Relaxed structures: In6GaN7

The amount of Al in In6GaN7 was varied, by putting it in place of one In atom (site 3 of 3) in cells of 28 and 14 atoms. In each cell the atoms and the lattice relaxed.

In6GaN7 (I-4m2), relaxed in PBEsol:
{"group": "I-4m2", "cell": {"a": 3.47, "c": 34.53}, "sites": [["Ga", "2b", 0, 0, 0.5], ["In", "4e", 0, 0, 0.0658], ["In", "4e", 0, 0, 0.2132], ["In", "4e", 0, 0, 0.3605], ["N", "2c", 0, 0.5, 0.25], ["N", "4f", 0, 0.5, 0.1026], ["N", "4f", 0, 0.5, 0.5288], ["N", "4f", 0, 0.5, 0.6763]]}

In6GaN7 (I-4m2), relaxed in r2SCAN+D3(BJ):
{"group": "I-4m2", "cell": {"a": 3.466, "c": 34.516}, "sites": [["Ga", "2b", 0, 0, 0.5], ["In", "4e", 0, 0, 0.0656], ["In", "4e", 0, 0, 0.2131], ["In", "4e", 0, 0, 0.3606], ["N", "2c", 0, 0.5, 0.25], ["N", "4f", 0, 0.5, 0.1025], ["N", "4f", 0, 0.5, 0.5287], ["N", "4f", 0, 0.5, 0.6762]]}

In6GaN7 (I-4m2), relaxed in HSE06:
{"group": "I-4m2", "cell": {"a": 3.468, "c": 34.526}, "sites": [["Ga", "2b", 0, 0, 0.5], ["In", "4e", 0, 0, 0.0658], ["In", "4e", 0, 0, 0.2132], ["In", "4e", 0, 0, 0.3605], ["N", "2c", 0, 0.5, 0.25], ["N", "4f", 0, 0.5, 0.1027], ["N", "4f", 0, 0.5, 0.529], ["N", "4f", 0, 0.5, 0.6763]]}

In6GaN7 (I-4m2), relaxed in PBE0+SOC:
{"group": "I-4m2", "cell": {"a": 3.465, "c": 34.515}, "sites": [["Ga", "2b", 0, 0, 0.5], ["In", "4e", 0, 0, 0.0659], ["In", "4e", 0, 0, 0.2132], ["In", "4e", 0, 0, 0.3605], ["N", "2c", 0, 0.5, 0.25], ["N", "4f", 0, 0.5, 0.1027], ["N", "4f", 0, 0.5, 0.529], ["N", "4f", 0, 0.5, 0.6763]]}

Al substituting for In (site 3 of 3) in In6GaN7 (I-4m2), 8.33% Al, relaxed in r2SCAN:
28
Lattice="-3.4446 3.4446 0 -3.4446 -3.4446 0 1.7223 1.7223 17.1272" pbc="T T T"
N -3.444 -1.724 0.981
N -3.446 1.724 0.981
In -3.445 0 2.275
In 0 0 2.278
N -5.166 -0.008 3.566
N -1.723 0.008 3.566
In -1.722 -1.722 4.842
In -1.722 1.722 4.871
N -3.426 -1.722 6.147
N -3.463 1.722 6.147
In -3.445 0 7.438
In 0 0 7.438
N -1.722 0.154 8.732
N -1.722 3.291 8.732
In -1.722 -1.722 9.827
Al -1.722 1.722 9.827
N -3.291 1.722 10.922
N -0.154 1.722 10.922
In -3.445 0 12.216
In 0 0 12.216
N -1.722 -0.018 13.507
N -1.722 3.463 13.507
In -1.722 -1.722 14.81
In -1.722 1.722 14.782
N -3.437 1.722 16.091
N -0.007 1.723 16.091
Ga -3.445 0 17.1
Ga 0 0 17.099

Al substituting for In (site 3 of 3) in In6GaN7 (I-4m2), 8.33% Al, relaxed in PBEsol:
28
Lattice="-3.439 3.4387 0 -3.4389 -3.4386 0 1.7195 1.7193 17.0935" pbc="T T T"
N -3.438 -1.721 0.983
N -3.44 1.721 0.983
In -3.439 0 2.274
In 0 0 2.277
N -5.158 -0.008 3.561
N -1.72 0.008 3.561
In -1.719 -1.719 4.833
In -1.719 1.719 4.862
N -3.421 -1.719 6.133
N -3.457 1.719 6.133
In -3.439 0 7.42
In 0 0 7.42
N -1.72 0.149 8.71
N -1.719 3.29 8.71
In -1.719 -1.719 9.807
Al -1.719 1.719 9.807
N -3.29 1.719 10.904
N -0.149 1.719 10.904
In -3.439 0 12.193
In 0 0 12.193
N -1.719 -0.018 13.48
N -1.72 3.456 13.48
In -1.719 -1.719 14.779
In -1.719 1.719 14.751
N -3.432 1.719 16.057
N -0.007 1.72 16.057
Ga -3.439 0 17.067
Ga 0 0 17.066

Al substituting for In (site 3 of 3) in In6GaN7 (I-4m2), 8.33% Al, relaxed in r2SCAN+D3(BJ):
28
Lattice="-3.434 3.434 0 -3.4341 -3.4341 0 1.717 1.717 17.0765" pbc="T T T"
N -3.433 -1.719 0.977
N -3.435 1.719 0.977
In -3.434 0 2.267
In 0 0 2.27
N -5.15 -0.009 3.555
N -1.718 0.009 3.555
In -1.717 -1.717 4.827
In -1.717 1.717 4.857
N -3.415 -1.717 6.128
N -3.453 1.717 6.128
In -3.434 0 7.416
In 0 0 7.416
N -1.717 0.153 8.706
N -1.717 3.281 8.706
In -1.717 -1.717 9.798
Al -1.717 1.717 9.798
N -3.281 1.717 10.89
N -0.153 1.717 10.89
In -3.434 0 12.18
In 0 0 12.18
N -1.717 -0.018 13.467
N -1.717 3.452 13.467
In -1.717 1.717 14.738
In -1.717 -1.717 14.767
N -3.426 1.717 16.045
N -0.008 1.717 16.045
Ga -3.434 0 17.049
Ga 0 0 17.048

Al substituting for In (site 3 of 3) in In6GaN7 (I-4m2), 8.33% Al, relaxed in HSE06:
28
Lattice="-3.437 3.437 0 -3.437 -3.437 0 1.7185 1.7185 17.0783" pbc="T T T"
N -3.436 -1.72 0.988
N -3.438 1.72 0.988
In -3.437 0 2.274
In 0 0 2.277
N -5.155 -0.008 3.56
N -1.719 0.008 3.56
In -1.719 -1.719 4.831
In -1.718 1.718 4.858
N -3.419 -1.719 6.129
N -3.455 1.719 6.129
In -3.437 0 7.415
In 0 0 7.415
N -1.719 0.147 8.701
N -1.718 3.29 8.701
In -1.719 -1.719 9.797
Al -1.718 1.718 9.797
N -3.29 1.718 10.893
N -0.147 1.719 10.893
In -3.437 0 12.18
In 0 0 12.18
N -1.718 -0.018 13.466
N -1.719 3.455 13.466
In -1.718 1.718 14.736
In -1.719 -1.719 14.763
N -3.43 1.718 16.037
N -0.007 1.719 16.037
Ga -3.437 0 17.052
Ga 0 0 17.051

Al substituting for In (site 3 of 3) in In6GaN7 (I-4m2), 8.33% Al, relaxed in PBE0+SOC:
28
Lattice="-3.4351 3.4351 0 -3.4351 -3.4351 0 1.7176 1.7176 17.0712" pbc="T T T"
N -3.434 -1.719 0.988
N -3.436 1.719 0.988
In -3.435 0 2.273
In 0 0 2.276
N -5.152 -0.008 3.558
N -1.718 0.008 3.558
In -1.718 -1.718 4.829
In -1.718 1.718 4.856
N -3.417 -1.718 6.126
N -3.453 1.718 6.126
In -3.435 0 7.411
In 0 0 7.411
N -1.718 0.147 8.697
N -1.718 3.288 8.697
In -1.718 -1.718 9.793
Al -1.718 1.718 9.793
N -3.288 1.718 10.889
N -0.147 1.718 10.889
In -3.435 0 12.175
In 0 0 12.175
N -1.718 -0.018 13.46
N -1.718 3.453 13.46
In -1.718 1.718 14.73
In -1.718 -1.718 14.757
N -3.428 1.717 16.03
N -0.007 1.718 16.03
Ga -3.435 0 17.045
Ga 0 0 17.044

Al substituting for In (site 3 of 3) in In6GaN7 (I-4m2), 16.7% Al, relaxed in r2SCAN:
14
Lattice="0 -3.4065 0 -3.4065 0 0 1.7032 -1.7032 -17.0287" pbc="T T T"
N -1.703 -3.406 -16.054
In -1.703 -1.703 -14.741
N 0 -1.703 -13.435
In 0 -3.406 -12.128
N -1.703 -3.406 -10.822
In -1.703 -1.703 -9.514
N 0 -1.703 -8.192
Al 0 -3.406 -7.259
N -1.703 -3.406 -6.325
In -1.703 -1.703 -5.003
N 0 -1.703 -3.696
In 0 -3.406 -2.39
N -1.703 -3.406 -1.077
Ga -1.703 -1.703 -0.051

Al substituting for In (site 3 of 3) in In6GaN7 (I-4m2), 16.7% Al, relaxed in PBEsol:
14
Lattice="0 -3.404 0 -3.404 0 0 1.702 -1.702 -16.9726" pbc="T T T"
N -1.702 -3.404 -15.998
In -1.702 -1.702 -14.689
N 0 -1.702 -13.389
In 0 -3.404 -12.088
N -1.702 -3.404 -10.787
In -1.702 -1.702 -9.485
N 0 -1.702 -8.169
Al 0 -3.404 -7.235
N -1.702 -3.404 -6.302
In -1.702 -1.702 -4.986
N 0 -1.702 -3.684
In 0 -3.404 -2.384
N -1.702 -3.404 -1.075
Ga -1.702 -1.702 -0.05

Al substituting for In (site 3 of 3) in In6GaN7 (I-4m2), 16.7% Al, relaxed in r2SCAN+D3(BJ):
14
Lattice="0 -3.396 0 -3.396 0 0 1.698 -1.698 -16.9785" pbc="T T T"
N -1.698 -3.396 -16.008
In -1.698 -1.698 -14.698
N 0 -1.698 -13.395
In 0 -3.396 -12.092
N -1.698 -3.396 -10.789
In -1.698 -1.698 -9.484
N 0 -1.698 -8.166
Al 0 -3.396 -7.237
N -1.698 -3.396 -6.308
In -1.698 -1.698 -4.989
N 0 -1.698 -3.686
In 0 -3.396 -2.383
N -1.698 -3.396 -1.073
Ga -1.698 -1.698 -0.051

Al substituting for In (site 3 of 3) in In6GaN7 (I-4m2), 16.7% Al, relaxed in HSE06:
14
Lattice="0 -3.4014 0 -3.4014 0 0 1.7007 -1.7007 -16.9625" pbc="T T T"
N -1.701 -3.401 -15.982
In -1.701 -1.701 -14.678
N 0 -1.701 -13.379
In 0 -3.401 -12.079
N -1.701 -3.401 -10.78
In -1.701 -1.701 -9.479
N 0 -1.701 -8.168
Al 0 -3.401 -7.232
N -1.701 -3.401 -6.295
In -1.701 -1.701 -4.985
N 0 -1.701 -3.684
In 0 -3.401 -2.385
N -1.701 -3.401 -1.081
Ga -1.701 -1.701 -0.05

Al substituting for In (site 3 of 3) in In6GaN7 (I-4m2), 16.7% Al, relaxed in PBE0+SOC:
14
Lattice="0 -3.3996 0 -3.3996 0 0 1.6998 -1.6998 -16.9571" pbc="T T T"
N -1.7 -3.4 -15.977
In -1.7 -1.7 -14.673
N 0 -1.7 -13.374
In 0 -3.4 -12.075
N -1.7 -3.4 -10.777
In -1.7 -1.7 -9.476
N 0 -1.7 -8.166
Al 0 -3.4 -7.229
N -1.7 -3.4 -6.292
In -1.7 -1.7 -4.982
N 0 -1.7 -3.682
In 0 -3.4 -2.384
N -1.7 -3.4 -1.081
Ga -1.7 -1.7 -0.05
